Relaxed structures: Ru6RhAl7

The amount of Mn in Ru6RhAl7 was varied, by putting it in place of one Ru atom (site 3 of 3) in cells of 28 and 14 atoms. In each cell the atoms and the lattice relaxed.

Ru6RhAl7 (P4/mmm), relaxed in HISS:
{"group": "P4/mmm", "cell": {"a": 2.959, "c": 20.749}, "sites": [["Al", "1a", 0, 0, 0], ["Al", "2g", 0, 0, 0.1434], ["Al", "2g", 0, 0, 0.2855], ["Al", "2g", 0, 0, 0.4258], ["Rh", "1d", 0.5, 0.5, 0.5], ["Ru", "2h", 0.5, 0.5, 0.0716], ["Ru", "2h", 0.5, 0.5, 0.2147], ["Ru", "2h", 0.5, 0.5, 0.3576]]}

Ru6RhAl7 (P4/mmm), relaxed in HSE06:
{"group": "P4/mmm", "cell": {"a": 2.97, "c": 20.818}, "sites": [["Al", "1a", 0, 0, 0], ["Al", "2g", 0, 0, 0.1434], ["Al", "2g", 0, 0, 0.2856], ["Al", "2g", 0, 0, 0.4262], ["Rh", "1d", 0.5, 0.5, 0.5], ["Ru", "2h", 0.5, 0.5, 0.0716], ["Ru", "2h", 0.5, 0.5, 0.2145], ["Ru", "2h", 0.5, 0.5, 0.3575]]}

Mn substituting for Ru (site 3 of 3) in Ru6RhAl7 (P4/mmm), 8.33% Mn, spin-polarized, relaxed in PBEsol:
28
Lattice="-2.9741 2.9741 0 -2.9741 -2.9741 0 2.9741 0 20.8452" pbc="T T T"
Al -2.974 0 0.004
Al 0 0 0.004
Ru -1.487 -1.487 1.491
Ru -1.487 1.487 1.486
Al -2.974 0 2.982
Al 0 0 2.982
Ru -1.487 -1.487 4.513
Ru -1.487 1.487 4.467
Al -2.974 0 5.895
Al 0 0 5.895
Mn -1.487 -1.487 7.412
Ru -1.487 1.487 7.457
Al -2.974 0 8.948
Al 0 0 8.948
Rh -1.487 -1.487 10.391
Rh -1.487 1.487 10.427
Al -2.974 0 11.962
Al 0 0 11.962
Ru -1.487 -1.487 13.392
Ru -1.487 1.487 13.399
Al -2.974 0 14.889
Al 0 0 14.889
Ru -1.487 -1.487 16.381
Ru -1.487 1.487 16.383
Al -2.974 0 17.862
Al 0 0 17.862
Ru -1.487 -1.487 19.352
Ru -1.487 1.487 19.354

Mn substituting for Ru (site 3 of 3) in Ru6RhAl7 (P4/mmm), 8.33% Mn, spin-polarized, relaxed in r2SCAN:
28
Lattice="-2.9839 2.9839 0 -2.9839 -2.9839 0 2.9839 0 20.9123" pbc="T T T"
Al -2.984 0 -0.001
Al 0 0 -0.001
Ru -1.492 -1.492 1.487
Ru -1.492 1.492 1.481
Al -2.984 0 2.979
Al 0 0 2.979
Ru -1.492 -1.492 4.513
Ru -1.492 1.492 4.473
Al -2.984 0 5.872
Al 0 0 5.872
Mn -1.492 -1.492 7.435
Ru -1.492 1.492 7.486
Al -2.984 0 9.009
Al 0 0 9.009
Rh -1.492 -1.492 10.434
Rh -1.492 1.492 10.472
Al -2.984 0 12.025
Al 0 0 12.025
Ru -1.492 -1.492 13.444
Ru -1.492 1.492 13.45
Al -2.984 0 14.942
Al 0 0 14.942
Ru -1.492 -1.492 16.435
Ru -1.492 1.492 16.439
Al -2.984 0 17.918
Al 0 0 17.918
Ru -1.492 -1.492 19.41
Ru -1.492 1.492 19.414

Mn substituting for Ru (site 3 of 3) in Ru6RhAl7 (P4/mmm), 16.7% Mn, spin-polarized, relaxed in PBEsol:
14
Lattice="2.9688 0 0 0 2.9688 0 0 0 20.839" pbc="T T T"
Al 0 0 0.004
Ru 1.484 1.484 1.492
Al 0 0 2.989
Ru 1.484 1.484 4.508
Al 0 0 5.899
Mn 1.484 1.484 7.435
Al 0 0 8.938
Rh 1.484 1.484 10.389
Al 0 0 11.949
Ru 1.484 1.484 13.386
Al 0 0 14.88
Ru 1.484 1.484 16.375
Al 0 0 17.861
Ru 1.484 1.484 19.349

Mn substituting for Ru (site 3 of 3) in Ru6RhAl7 (P4/mmm), 16.7% Mn, spin-polarized, relaxed in r2SCAN (doubtful):
14
Lattice="2.9941 0 0 0 2.9941 0 0 0 20.8299" pbc="T T T"
Ru 1.497 1.497 1.481
Al 0 0 2.973
Ru 1.497 1.497 4.504
Al 0 0 5.822
Mn 1.497 1.497 7.429
Al 0 0 8.985
Rh 1.497 1.497 10.388
Al 0 0 11.978
Ru 1.497 1.497 13.391
Al 0 0 14.883
Ru 1.497 1.497 16.372
Al 0 0 17.853
Ru 1.497 1.497 19.337
Al 0 0 20.827

Mn substituting for Ru (site 3 of 3) in Ru6RhAl7 (P4/mmm), 16.7% Mn, spin-polarized, relaxed in HISS (doubtful):
14
Lattice="2.9942 0 0 0 2.9942 0 0 0 20.7117" pbc="T T T"
Ru 1.497 1.497 1.474
Al 0 0 2.89
Ru 1.497 1.497 4.467
Al 0 0 5.683
Mn 1.497 1.497 7.39
Al 0 0 9.013
Rh 1.497 1.497 10.343
Al 0 0 11.981
Ru 1.497 1.497 13.321
Al 0 0 14.842
Ru 1.497 1.497 16.272
Al 0 0 17.741
Ru 1.497 1.497 19.224
Al 0 0 20.696

Mn substituting for Ru (site 3 of 3) in Ru6RhAl7 (P4/mmm), 16.7% Mn, spin-polarized, relaxed in HSE06:
14
Lattice="3.0049 0 0 0 3.0049 0 0 0 20.6878" pbc="T T T"
Ru 1.502 1.502 1.468
Al 0 0 2.909
Ru 1.502 1.502 4.479
Al 0 0 5.718
Mn 1.502 1.502 7.377
Al 0 0 8.969
Rh 1.502 1.502 10.314
Al 0 0 11.943
Ru 1.502 1.502 13.305
Al 0 0 14.805
Ru 1.502 1.502 16.266
Al 0 0 17.723
Ru 1.502 1.502 19.198
Al 0 0 20.683
